Relaxed structures: Sc2InAlN4

In Sc2InAlN4, every Al atom was replaced by B or Ga. Each began in the structure of Sc2InAlN4, and the atoms and the lattice relaxed within its symmetry.

Sc2InGaN4 (P3m1), held on the lattice of Sc2InAlN4, relaxed in PBE (VASP):
{"group": "P3m1", "cell": {"a": 3.467, "c": 10.704}, "sites": [["Ga", "1b", "1/3", "2/3", 0.0019], ["In", "1b", "1/3", "2/3", 0.4982], ["N", "1b", "1/3", "2/3", 0.1831], ["N", "1b", "1/3", "2/3", 0.7033], ["N", "1c", "2/3", "1/3", 0.4296], ["N", "1c", "2/3", "1/3", 0.9549], ["Sc", "1c", "2/3", "1/3", 0.2323], ["Sc", "1c", "2/3", "1/3", 0.7568]]}
